Relaxed structures: ScInN2

A uniaxial stress strained ScInN2 along [010]. Positive strain is tensile. Indices refer to the conventional cell of the ordered crystal (Cm). On the cubic axes of the simpler crystal in which Sc and In aren't told apart, [010] is of the type <110>. The atoms and the rest of the lattice relaxed, so that the only stress is the imposed one.

ScInN2 (Cm), -0.75% uniaxial strain along [010], relaxed in PBE (VASP):
{"group": "Cm", "cell": {"a": 16.866, "b": 3.253, "c": 5.676, "beta": 109.32}, "sites": [["In", "2a", 0.0036, 0.5, 0.5045], ["In", "2a", 0.3307, 0, 0.663], ["In", "2a", 0.3334, 0.5, 0.1661], ["N", "2a", 0.0853, 0.5, 0.9303], ["N", "2a", 0.0874, 0, 0.4133], ["N", "2a", 0.2438, 0.5, 0.7457], ["N", "2a", 0.2454, 0, 0.2439], ["N", "2a", 0.4175, 0.5, 0.5849], ["N", "2a", 0.4193, 0, 0.0784], ["Sc", "2a", 0.0003, 0, 0.0017], ["Sc", "2a", 0.1662, 0.5, 0.332], ["Sc", "2a", 0.167, 0, 0.8362]]}

ScInN2 (Cm), -1.5% uniaxial strain along [010], relaxed in PBE (VASP):
{"group": "Cm", "cell": {"a": 16.878, "b": 3.228, "c": 5.688, "beta": 109.2}, "sites": [["In", "2a", 0.0036, 0.5, 0.5042], ["In", "2a", 0.3307, 0, 0.6632], ["In", "2a", 0.3334, 0.5, 0.1662], ["N", "2a", 0.0854, 0.5, 0.9303], ["N", "2a", 0.0874, 0, 0.4134], ["N", "2a", 0.2438, 0.5, 0.7454], ["N", "2a", 0.2454, 0, 0.2436], ["N", "2a", 0.4175, 0.5, 0.5851], ["N", "2a", 0.4193, 0, 0.0784], ["Sc", "2a", 0.0003, 0, 0.0016], ["Sc", "2a", 0.1662, 0.5, 0.3322], ["Sc", "2a", 0.167, 0, 0.8364]]}

ScInN2 (Cm), -2.25% uniaxial strain along [010], relaxed in PBE (VASP):
{"group": "Cm", "cell": {"a": 16.892, "b": 3.204, "c": 5.7, "beta": 109.09}, "sites": [["In", "2a", 0.1666, 0, 0.8336], ["In", "2a", 0.1693, 0.5, 0.3365], ["In", "2a", 0.4965, 0, 0.4961], ["N", "2a", 0.0808, 0.5, 0.9216], ["N", "2a", 0.0824, 0, 0.4148], ["N", "2a", 0.2546, 0.5, 0.7567], ["N", "2a", 0.2561, 0, 0.255], ["N", "2a", 0.4126, 0.5, 0.5865], ["N", "2a", 0.4146, 0, 0.0696], ["Sc", "2a", 0.3331, 0.5, 0.1633], ["Sc", "2a", 0.3337, 0, 0.6676], ["Sc", "2a", 0.4996, 0.5, 0.9985]]}

ScInN2 (Cm), -2.25% uniaxial strain along [010], other dimensions held, relaxed in PBE (VASP):
{"group": "Cm", "cell": {"a": 16.857, "b": 3.204, "c": 5.663, "beta": 109.45}, "sites": [["In", "2a", 0.1667, 0, 0.834], ["In", "2a", 0.1693, 0.5, 0.3367], ["In", "2a", 0.4965, 0, 0.4961], ["N", "2a", 0.0807, 0.5, 0.9216], ["N", "2a", 0.0825, 0, 0.4152], ["N", "2a", 0.2546, 0.5, 0.756], ["N", "2a", 0.2561, 0, 0.254], ["N", "2a", 0.4125, 0.5, 0.5866], ["N", "2a", 0.4147, 0, 0.07], ["Sc", "2a", 0.3332, 0.5, 0.1636], ["Sc", "2a", 0.3337, 0, 0.6674], ["Sc", "2a", 0.4997, 0.5, 0.9988]]}
